Relaxed structures: PbCd4Te2Se3

In PbCd4Te2Se3, every Cd atom was replaced by Mg or Zn. Each began in the structure of PbCd4Te2Se3, and the atoms and the lattice relaxed within its symmetry.

PbCd4Te2Se3 (Cm), relaxed in PBEsol (our DFT code):
{"group": "Cm", "cell": {"a": 22.193, "b": 4.491, "c": 6.472, "beta": 101.33}, "sites": [["Cd", "2a", 0.1052, 0.5, 0.6292], ["Cd", "2a", 0.2016, 0, 0.2212], ["Cd", "2a", 0.2991, 0.5, 0.7548], ["Cd", "2a", 0.4007, 0, 0.3798], ["Pb", "2a", 0.4777, 0.5, 0.0302], ["Se", "2a", 0.0136, 0.5, 0.2989], ["Se", "2a", 0.2015, 0.5, 0.4463], ["Se", "2a", 0.3973, 0.5, 0.5875], ["Te", "2a", 0.0993, 0, 0.8828], ["Te", "2a", 0.304, 0, 0.022]]}

PbCd4Te2Se3 (Cm), relaxed in mBEEF (VASP):
{"group": "Cm", "cell": {"a": 23.188, "b": 4.539, "c": 6.515, "beta": 102.61}, "sites": [["Cd", "2a", 0.1053, 0.5, 0.6143], ["Cd", "2a", 0.2037, 0, 0.2184], ["Cd", "2a", 0.2973, 0.5, 0.7617], ["Cd", "2a", 0.3988, 0, 0.3901], ["Pb", "2a", 0.4874, 0.5, 0.0194], ["Se", "2a", 0.0078, 0.5, 0.3024], ["Se", "2a", 0.2006, 0.5, 0.4454], ["Se", "2a", 0.3926, 0.5, 0.599], ["Te", "2a", 0.1037, 0, 0.8731], ["Te", "2a", 0.3028, 0, 0.0289]]}

PbCd4Te2Se3 (Cm), relaxed in HSEsol+SOC (our DFT code):
{"group": "Cm", "cell": {"a": 22.217, "b": 4.465, "c": 6.475, "beta": 101.31}, "sites": [["Cd", "2a", 0.1047, 0.5, 0.6259], ["Cd", "2a", 0.2022, 0, 0.2223], ["Cd", "2a", 0.2989, 0.5, 0.7549], ["Cd", "2a", 0.3999, 0, 0.3805], ["Pb", "2a", 0.4801, 0.5, 0.0295], ["Se", "2a", 0.0128, 0.5, 0.3], ["Se", "2a", 0.2013, 0.5, 0.4473], ["Se", "2a", 0.3962, 0.5, 0.5869], ["Te", "2a", 0.1001, 0, 0.883], ["Te", "2a", 0.3037, 0, 0.0222]]}

PbCd4Te2Se3 (Cm), relaxed in HSE06 (our DFT code):
{"group": "Cm", "cell": {"a": 22.833, "b": 4.523, "c": 6.536, "beta": 101.89}, "sites": [["Cd", "2a", 0.1052, 0.5, 0.6194], ["Cd", "2a", 0.2031, 0, 0.2205], ["Cd", "2a", 0.2978, 0.5, 0.7568], ["Cd", "2a", 0.3993, 0, 0.3861], ["Pb", "2a", 0.4839, 0.5, 0.0251], ["Se", "2a", 0.0102, 0.5, 0.3028], ["Se", "2a", 0.201, 0.5, 0.4459], ["Se", "2a", 0.394, 0.5, 0.5923], ["Te", "2a", 0.1021, 0, 0.8785], ["Te", "2a", 0.3034, 0, 0.0253]]}

PbMg4Te2Se3 (Cm), relaxed in r2SCAN (our DFT code):
{"group": "Cm", "cell": {"a": 22.311, "b": 4.428, "c": 6.43, "beta": 101.75}, "sites": [["Mg", "2a", 0.1054, 0.5, 0.6113], ["Mg", "2a", 0.2045, 0, 0.2261], ["Mg", "2a", 0.2966, 0.5, 0.753], ["Mg", "2a", 0.4, 0, 0.3951], ["Pb", "2a", 0.4831, 0.5, 0.0215], ["Se", "2a", 0.0092, 0.5, 0.3161], ["Se", "2a", 0.2011, 0.5, 0.4443], ["Se", "2a", 0.39, 0.5, 0.583], ["Te", "2a", 0.1048, 0, 0.8772], ["Te", "2a", 0.3052, 0, 0.025]]}

PbMg4Te2Se3 (Cm), relaxed in HSEsol+SOC (our DFT code):
{"group": "Cm", "cell": {"a": 21.945, "b": 4.397, "c": 6.4, "beta": 101.33}, "sites": [["Mg", "2a", 0.1049, 0.5, 0.6154], ["Mg", "2a", 0.204, 0, 0.2276], ["Mg", "2a", 0.2974, 0.5, 0.7521], ["Mg", "2a", 0.4003, 0, 0.3912], ["Pb", "2a", 0.4813, 0.5, 0.0247], ["Se", "2a", 0.0108, 0.5, 0.3113], ["Se", "2a", 0.2012, 0.5, 0.4457], ["Se", "2a", 0.3917, 0.5, 0.5804], ["Te", "2a", 0.1031, 0, 0.881], ["Te", "2a", 0.3053, 0, 0.0232]]}

PbMg4Te2Se3 (Cm), relaxed in HSE06 (our DFT code):
{"group": "Cm", "cell": {"a": 22.398, "b": 4.428, "c": 6.426, "beta": 101.86}, "sites": [["Mg", "2a", 0.1055, 0.5, 0.6106], ["Mg", "2a", 0.2047, 0, 0.2256], ["Mg", "2a", 0.2965, 0.5, 0.7534], ["Mg", "2a", 0.3996, 0, 0.395], ["Pb", "2a", 0.4842, 0.5, 0.0211], ["Se", "2a", 0.0087, 0.5, 0.3161], ["Se", "2a", 0.2009, 0.5, 0.4441], ["Se", "2a", 0.3898, 0.5, 0.5846], ["Te", "2a", 0.1053, 0, 0.8767], ["Te", "2a", 0.3049, 0, 0.0254]]}

PbZn4Te2Se3 (Cm), relaxed in HSEsol+SOC (our DFT code):
{"group": "Cm", "cell": {"a": 21.186, "b": 4.187, "c": 6.134, "beta": 100.89}, "sites": [["Pb", "2a", 0.4798, 0.5, 0.0287], ["Se", "2a", 0.012, 0.5, 0.3351], ["Se", "2a", 0.2014, 0.5, 0.4438], ["Se", "2a", 0.3875, 0.5, 0.5681], ["Te", "2a", 0.1071, 0, 0.883], ["Te", "2a", 0.3045, 0, 0.0155], ["Zn", "2a", 0.1087, 0.5, 0.6268], ["Zn", "2a", 0.2056, 0, 0.2235], ["Zn", "2a", 0.2958, 0.5, 0.7482], ["Zn", "2a", 0.3977, 0, 0.3799]]}

PbZn4Te2Se3 (Cm), relaxed in HSE06 (our DFT code):
{"group": "Cm", "cell": {"a": 21.619, "b": 4.242, "c": 6.195, "beta": 101.25}, "sites": [["Pb", "2a", 0.482, 0.5, 0.0266], ["Se", "2a", 0.0106, 0.5, 0.3363], ["Se", "2a", 0.2012, 0.5, 0.4427], ["Se", "2a", 0.3866, 0.5, 0.5718], ["Te", "2a", 0.1082, 0, 0.8798], ["Te", "2a", 0.3043, 0, 0.0174], ["Zn", "2a", 0.1089, 0.5, 0.6233], ["Zn", "2a", 0.2059, 0, 0.2216], ["Zn", "2a", 0.2952, 0.5, 0.7493], ["Zn", "2a", 0.3974, 0, 0.3839]]}

PbZn4Te2Se3 (Cm), held on the lattice of PbCd4Te2Se3, relaxed in PBEsol (our DFT code):
{"group": "Cm", "cell": {"a": 22.194, "b": 4.491, "c": 6.472, "beta": 101.33}, "sites": [["Pb", "2a", 0.4874, 0.5, 0.0354], ["Se", "2a", 0.0073, 0.5, 0.3349], ["Se", "2a", 0.201, 0.5, 0.4418], ["Se", "2a", 0.3863, 0.5, 0.5802], ["Te", "2a", 0.1098, 0, 0.8665], ["Te", "2a", 0.3034, 0, 0.0201], ["Zn", "2a", 0.1087, 0.5, 0.6152], ["Zn", "2a", 0.2052, 0, 0.2152], ["Zn", "2a", 0.2956, 0.5, 0.7513], ["Zn", "2a", 0.3953, 0, 0.3921]]}

PbZn4Te2Se3 (Cm), held on the lattice of PbCd4Te2Se3, relaxed in r2SCAN (our DFT code):
{"group": "Cm", "cell": {"a": 22.582, "b": 4.525, "c": 6.539, "beta": 101.54}, "sites": [["Pb", "2a", 0.4892, 0.5, 0.0399], ["Se", "2a", 0.0072, 0.5, 0.338], ["Se", "2a", 0.2006, 0.5, 0.4411], ["Se", "2a", 0.3849, 0.5, 0.5786], ["Te", "2a", 0.1101, 0, 0.8668], ["Te", "2a", 0.303, 0, 0.0193], ["Zn", "2a", 0.1095, 0.5, 0.6147], ["Zn", "2a", 0.2056, 0, 0.2119], ["Zn", "2a", 0.2952, 0.5, 0.7482], ["Zn", "2a", 0.3946, 0, 0.3943]]}

PbZn4Te2Se3 (Cm), held on the lattice of PbCd4Te2Se3, relaxed in HSEsol+SOC (our DFT code):
{"group": "Cm", "cell": {"a": 22.22, "b": 4.466, "c": 6.475, "beta": 101.33}, "sites": [["Pb", "2a", 0.4889, 0.5, 0.0386], ["Se", "2a", 0.0079, 0.5, 0.3347], ["Se", "2a", 0.2007, 0.5, 0.442], ["Se", "2a", 0.3854, 0.5, 0.5762], ["Te", "2a", 0.1097, 0, 0.8691], ["Te", "2a", 0.303, 0, 0.0186], ["Zn", "2a", 0.1085, 0.5, 0.6147], ["Zn", "2a", 0.2056, 0, 0.2165], ["Zn", "2a", 0.2956, 0.5, 0.75], ["Zn", "2a", 0.3948, 0, 0.3923]]}

PbZn4Te2Se3 (Cm), held on the lattice of PbCd4Te2Se3, relaxed in HSE06 (our DFT code):
{"group": "Cm", "cell": {"a": 22.827, "b": 4.523, "c": 6.538, "beta": 101.89}, "sites": [["Pb", "2a", 0.4908, 0.5, 0.0376], ["Se", "2a", 0.0066, 0.5, 0.3345], ["Se", "2a", 0.2006, 0.5, 0.4409], ["Se", "2a", 0.3848, 0.5, 0.5825], ["Te", "2a", 0.1103, 0, 0.8658], ["Te", "2a", 0.3024, 0, 0.0211], ["Zn", "2a", 0.1096, 0.5, 0.6129], ["Zn", "2a", 0.2056, 0, 0.2119], ["Zn", "2a", 0.2952, 0.5, 0.75], ["Zn", "2a", 0.3942, 0, 0.3956]]}
